Crystal record: MgHgZn2TeSe3 (Cc)

MgHgZn2TeSe3 was modelled from MgHgZn2Se4 (I-42m) by replacing 25% of the Se by Te in an ordered pattern, then rearranging the Mg and Zn atoms into a pattern of space group Cc.

HSE06: hybrid DFT (VASP), gave the structure
r2SCAN: meta-GGA DFT (VASP), relaxed for itself
PET-OMAD-S+D3(BJ): machine-learned potential, relaxed for itself

Computing times, on virtual CPUs of a shared Intel Xeon server
Method | k-points | One run
HSE06 (VASP) | 2×2×2 | not given
r2SCAN (VASP) | 4×4×3 | not given
GLLB-SC (GPAW) | 4×4×3 | 3.6 min on 4 CPUs
TASK (GPAW) | 4×4×3 | 23 min on 8 CPUs
HSE12s (VASP) | 2×2×2 | not given
PET-OMAD-S+D3(BJ) | n/a | under 1 s on 1 CPU
One run is the wall time to compute the 16-atom cell from scratch, at fixed geometry with those k-points, plus any analysis of its bands, orbitals and charges, which differs between methods. Semilocal runs correct the energies, forces and stresses of HSE06 (VASP) for a coarse k-mesh, and a single run's time leaves them out.

Spin-orbit coupling is left out of the properties listed below, though the crystal holds Hg and Te. The HSE06 k-mesh is coarse, which can put its gap about 0.05 eV off.

Method | Band gap (eV) | Formation energy (eV/atom) | Volume per atom (Å³) | Bulk modulus (GPa)
HSE06 | 1.64 | −0.787 | 26.83 | n/a
r2SCAN | 1.16 | −0.763 | 26.63 | n/a
PET-OMAD-S+D3(BJ) | n/a | −0.538 | 25.27 | 55

In HSE06 the gap is direct in this ordered cell; the valence edge is mainly Se p and Te p; the conduction edge is mainly Zn s, Se s and Hg s. LDA in the program GPAW disagrees on the band gap, giving 0.52 eV. Local-orbital PBEsol in the program GPAW disagrees on the band gap, giving 0.61 eV.

At 0 K, PET-OMAD-S+D3(BJ) finds no imaginary vibration at the zone centre. In HSE06 another ordering, of space group P1, lies 3 meV/atom lower.

data_MgHgZn2TeSe3
_symmetry_space_group_name_H-M 'Cc'
_symmetry_Int_Tables_number 9
_cell_length_a 11.893
_cell_length_b 8.499
_cell_length_c 8.494
_cell_angle_alpha 90
_cell_angle_beta 90.32
_cell_angle_gamma 90
loop_
_atom_site_label
_atom_site_fract_x
_atom_site_fract_y
_atom_site_fract_z
Zn1 0.2575 0.2503 0.4887
Mg1 0.4929 0.5174 0.2528
Zn2 0.4973 0.0097 0.7523
Te1 0.1215 0.7476 0.2338
Se1 0.3751 0.5121 0.001
Se2 0.3821 0.0135 0.5005
Se3 0.1233 0.2569 0.2646
Hg1 0.2503 0.2459 0.0063